Relaxed structures: Ga3As2Sb

In Ga3As2Sb, one Sb atom in 4 was replaced by P, Ge or Te. All runs used one cell of 24 atoms, in which the atoms and the lattice relaxed.

Ga3As2Sb (P-4m2), relaxed in r2SCAN (VASP):
{"group": "P-4m2", "cell": {"a": 4.122, "c": 17.473}, "sites": [["As", "1b", 0.5, 0.5, 0], ["As", "1d", 0, 0, 0.5], ["As", "2f", 0.5, 0.5, 0.3416], ["Ga", "2g", 0, 0.5, 0.0795], ["Ga", "2g", 0, 0.5, 0.4209], ["Ga", "2g", 0, 0.5, 0.7377], ["Sb", "2e", 0, 0, 0.1709]]}

Ga3As2Sb (P-4m2), relaxed in PBEsol (VASP):
{"group": "P-4m2", "cell": {"a": 4.115, "c": 17.438}, "sites": [["As", "1b", 0.5, 0.5, 0], ["As", "1d", 0, 0, 0.5], ["As", "2f", 0.5, 0.5, 0.3415], ["Ga", "2g", 0, 0.5, 0.0795], ["Ga", "2g", 0, 0.5, 0.4208], ["Ga", "2g", 0, 0.5, 0.7377], ["Sb", "2e", 0, 0, 0.1708]]}

P substituting for Sb in Ga3As2Sb (P-4m2), 1 in 4, relaxed in r2SCAN (VASP):
24
Lattice="-4.0815 4.0815 0 -4.0815 -4.0815 0 4.0815 0 17.2782" pbc="T T T"
As -2.041 -2.041 0.109
As -2.041 2.041 0.109
Ga -6.252 0 1.51
Ga -1.911 0 1.51
Sb -4.081 0 2.951
P 0 0 2.952
Ga -4.081 -2.171 4.393
Ga -4.081 2.171 4.393
As -2.041 -2.041 5.792
As -2.041 2.041 5.792
Ga -6.082 0 7.19
Ga -2.081 0 7.19
As 0 0 8.55
As -4.081 0 8.621
Ga 0 -2.02 9.98
Ga 0 2.02 9.98
As -2.041 -2.041 11.377
As -2.041 2.041 11.377
Ga -2.068 0 12.774
Ga 2.068 0 12.774
Sb 0 0 14.338
Sb -4.081 0 14.424
Ga 0 -1.995 15.988
Ga 0 1.995 15.988

P substituting for Sb in Ga3As2Sb (P-4m2), 1 in 4, relaxed in PBEsol (VASP):
24
Lattice="-4.0753 4.075 0 -4.0753 -4.075 0 4.0753 0 17.2399" pbc="T T T"
As -2.038 -2.037 0.112
As -2.038 2.037 0.112
Ga -6.248 0 1.51
Ga -1.903 0 1.51
Sb -4.075 0 2.942
P 0 0 2.947
Ga -4.075 -2.169 4.381
Ga -4.075 2.169 4.381
As -2.038 -2.037 5.776
As -2.038 2.037 5.776
Ga -6.068 0 7.171
Ga -2.083 0 7.171
As 0 0 8.52
As -4.075 0 8.607
Ga 0 -2.01 9.956
Ga 0 2.01 9.956
As -2.038 -2.037 11.352
As -2.038 2.037 11.352
Ga -2.071 0 12.746
Ga 2.071 0 12.746
Sb 0 0 14.299
Sb -4.075 0 14.403
Ga 0 -1.985 15.956
Ga 0 1.985 15.956

Ge substituting for Sb in Ga3As2Sb (P-4m2), 1 in 4, relaxed in r2SCAN (VASP):
24
Lattice="-4.0725 4.0661 0 -4.0725 -4.0661 0 4.0725 0 17.5799" pbc="T T T"
As -2.036 -2.033 0.049
As -2.036 2.033 0.049
Ga -6.223 0 1.474
Ga -1.922 0 1.474
Sb -4.072 0 3.001
Ge 0 0 3
Ga -4.072 -2.15 4.548
Ga -4.072 2.15 4.548
As -2.036 -2.033 5.959
As -2.036 2.033 5.959
Ga -6.092 0 7.365
Ga -2.053 0 7.365
As -4.072 0 8.781
As 0 0 8.754
Ga 0 -2.024 10.163
Ga 0 2.024 10.163
As -2.036 -2.033 11.571
As -2.036 2.033 11.571
Ga -2.047 0 12.97
Ga 2.047 0 12.97
Sb -4.072 0 14.614
Sb 0 0 14.579
Ga 0 -2.012 16.225
Ga 0 2.012 16.225

Ge substituting for Sb in Ga3As2Sb (P-4m2), 1 in 4, relaxed in PBEsol (VASP):
24
Lattice="-4.0599 4.057 0 -4.0599 -4.057 0 4.0599 0 17.5819" pbc="T T T"
As -2.03 -2.028 0.048
As -2.03 2.028 0.048
Ga -6.204 0 1.47
Ga -1.916 0 1.47
Sb -4.06 0 3.001
Ge 0 0 2.997
Ga -4.06 -2.146 4.546
Ga -4.06 2.146 4.546
As -2.03 -2.028 5.958
As -2.03 2.028 5.958
Ga -6.073 0 7.365
Ga -2.047 0 7.365
As -4.06 0 8.786
As 0 0 8.755
Ga 0 -2.019 10.168
Ga 0 2.019 10.168
As -2.03 -2.028 11.577
As -2.03 2.028 11.577
Ga -2.042 0 12.973
Ga 2.042 0 12.973
Sb -4.06 0 14.618
Sb 0 0 14.583
Ga 0 -2.01 16.226
Ga 0 2.01 16.226

Te substituting for Sb in Ga3As2Sb (P-4m2), 1 in 4, relaxed in r2SCAN (VASP):
24
Lattice="-4.15 4.1437 0 -4.15 -4.1437 0 4.15 0 17.5539" pbc="T T T"
Ga -6.167 0 1.313
Ga -2.133 0 1.313
Sb -4.15 0 2.999
Te 0 0 2.995
Ga -4.15 -2.016 4.685
Ga -4.15 2.016 4.685
As -2.075 -2.072 6.025
As -2.075 2.072 6.025
Ga -6.22 0 7.431
Ga -2.08 0 7.431
As -4.15 0 8.797
As 0 0 8.791
Ga 0 -2.07 10.179
Ga 0 2.07 10.179
As -2.075 -2.072 11.556
As -2.075 2.072 11.556
Ga -2.076 0 12.937
Ga 2.076 0 12.937
Sb -4.15 0 14.539
Sb 0 0 14.534
Ga 0 -2.069 16.125
Ga 0 2.069 16.125
As -2.075 -2.072 17.523
As -2.075 2.072 17.523

Te substituting for Sb in Ga3As2Sb (P-4m2), 1 in 4, relaxed in PBEsol (VASP):
24
Lattice="-4.1392 4.1337 0 -4.1392 -4.1337 0 4.1392 0 17.5156" pbc="T T T"
Ga -6.152 0 1.314
Ga -2.126 0 1.314
Sb -4.139 0 2.993
Te 0 0 2.989
Ga -4.139 -2.011 4.671
Ga -4.139 2.011 4.671
As -2.07 -2.067 6.012
As -2.07 2.067 6.012
Ga -6.202 0 7.413
Ga -2.077 0 7.413
As -4.139 0 8.78
As 0 0 8.769
Ga 0 -2.064 10.157
Ga 0 2.064 10.157
As -2.07 -2.067 11.532
As -2.07 2.067 11.532
Ga -2.072 0 12.909
Ga 2.072 0 12.909
Sb -4.139 0 14.509
Sb 0 0 14.501
Ga 0 -2.061 16.09
Ga 0 2.061 16.09
As -2.07 -2.067 17.484
As -2.07 2.067 17.484
